Relaxed structures: Hf4InGa

One point defect at a time was put into Hf4InGa: In-on-Ga antisite; Hf-on-Ga antisite. The perfect cell has 24 atoms. Its lattice was held, and the atoms relaxed.

Hf4InGa (P4/mcc), relaxed in r2SCAN:
{"group": "P4/mcc", "cell": {"a": 6.837, "c": 5.373}, "sites": [["Ga", "2c", 0.5, 0.5, 0.25], ["Hf", "8m", 0.1604, 0.3582, 0], ["In", "2a", 0, 0, 0.25]]}

Hf4InGa (P4/mcc), relaxed in PBEsol:
{"group": "P4/mcc", "cell": {"a": 6.761, "c": 5.357}, "sites": [["Ga", "2c", 0.5, 0.5, 0.25], ["Hf", "8m", 0.1605, 0.3582, 0], ["In", "2a", 0, 0, 0.25]]}

A neutral In-on-Ga antisite in Hf4InGa (P4/mcc), 24-atom cell, relaxed in r2SCAN:
{"group": "I422", "cell": {"a": 9.669, "c": 10.746}, "sites": [["Ga", "2b", 0, 0, 0.5], ["Ga", "4e", 0, 0, 0.2525], ["Hf", "16k", 0.0967, 0.2405, 0.3746], ["Hf", "16k", 0.103, 0.2453, 0.8701], ["In", "2a", 0, 0, 0], ["In", "4c", 0, 0.5, 0], ["In", "4d", 0, 0.5, 0.25]]}

A neutral In-on-Ga antisite in Hf4InGa (P4/mcc), 24-atom cell, relaxed in PBEsol:
{"group": "I422", "cell": {"a": 9.561, "c": 10.714}, "sites": [["Ga", "2b", 0, 0, 0.5], ["Ga", "4e", 0, 0, 0.2524], ["Hf", "16k", 0.0967, 0.2407, 0.3743], ["Hf", "16k", 0.103, 0.2452, 0.8693], ["In", "2a", 0, 0, 0], ["In", "4c", 0, 0.5, 0], ["In", "4d", 0, 0.5, 0.25]]}

A neutral Hf-on-Ga antisite in Hf4InGa (P4/mcc), 24-atom cell, relaxed in r2SCAN:
{"group": "I422", "cell": {"a": 9.669, "c": 10.746}, "sites": [["Ga", "2b", 0, 0, 0.5], ["Ga", "4e", 0, 0, 0.2518], ["Hf", "2a", 0, 0, 0], ["Hf", "16k", 0.095, 0.2398, 0.3755], ["Hf", "16k", 0.1024, 0.2453, 0.8722], ["In", "4c", 0, 0.5, 0], ["In", "4d", 0, 0.5, 0.25]]}

A neutral Hf-on-Ga antisite in Hf4InGa (P4/mcc), 24-atom cell, relaxed in PBEsol:
{"group": "I422", "cell": {"a": 9.561, "c": 10.714}, "sites": [["Ga", "2b", 0, 0, 0.5], ["Ga", "4e", 0, 0, 0.2521], ["Hf", "2a", 0, 0, 0], ["Hf", "16k", 0.0954, 0.24, 0.3753], ["Hf", "16k", 0.102, 0.2442, 0.8716], ["In", "4c", 0, 0.5, 0], ["In", "4d", 0, 0.5, 0.25]]}
